Monoclinic Mg2HfTiN4 from first principles

The starting structure is a calculated one from the Alexandria database (agm004811244).

HSE06: hybrid DFT (VASP), gave the structure
r2SCAN: meta-GGA DFT (VASP), relaxed for itself
PET-OMAD-S: machine-learned potential, relaxed for itself

Computing times, on virtual CPUs of a shared Intel Xeon server
Method | k-points | One run
HSE06 (VASP) | 3×5×3 | 9.5 min on 6 CPUs
r2SCAN (VASP) | 6×9×6 | 3.2 min on 1 CPU
mBJ (VASP) | 6×9×6 | 7 min on 1 CPU
MN15-L (VASP) | 6×9×6 | 25 min on 1 CPU
B3PW91 (VASP) | 3×5×3 | 7.7 min on 2 CPUs
PET-OMAD-S | n/a | under 1 s on 1 CPU
One run is the wall time to compute the 8-atom cell from scratch, at fixed geometry with those k-points, plus any analysis of its bands, orbitals and charges, which differs between methods. Semilocal runs correct the energies, forces and stresses of HSE06 (VASP) for a coarse k-mesh, and a single run's time leaves them out.

The HSE06 k-mesh is coarse, which can put its gap about 0.05 eV off.

data_Mg2HfTiN4
_symmetry_space_group_name_H-M 'P2/m'
_symmetry_Int_Tables_number 10
_cell_length_a 5.342
_cell_length_b 3.09
_cell_length_c 5.343
_cell_angle_alpha 90
_cell_angle_beta 109.45
_cell_angle_gamma 90
loop_
_atom_site_label
_atom_site_fract_x
_atom_site_fract_y
_atom_site_fract_z
N1 0.7341 0 0.2531
N2 0.2696 0.5 0.2644
Mg1 0 0 0
Mg2 0 0.5 0.5
Ti1 0.5 0 0.5
Hf1 0.5 0.5 0

Hf has 6 N at 2.16 Å; Mg has 6 N at 2.21 to 2.26 Å; Ti has 6 N at 2.10 to 2.11 Å.

Property | Method and value
Band gap (eV) | HSE06 gives 1.61, r2SCAN gives 0.94
Formation energy (eV/atom) | HSE06 gives −1.533, r2SCAN gives −1.668, PET-OMAD-S gives −1.534
Volume per atom (Å³) | HSE06 gives 10.40, r2SCAN gives 10.47, PET-OMAD-S gives 10.41
Bulk modulus (GPa) | PET-OMAD-S gives 198
Harmonic-mean hole mass (m_e) | r2SCAN gives 0.45

In HSE06 the gap is direct; the valence edge is mainly N p; the conduction edge is mainly Ti d.

At 0 K, PBEsol in the program Quantum ESPRESSO finds it unstable, with imaginary vibration at the zone centre (down to 172i cm⁻¹).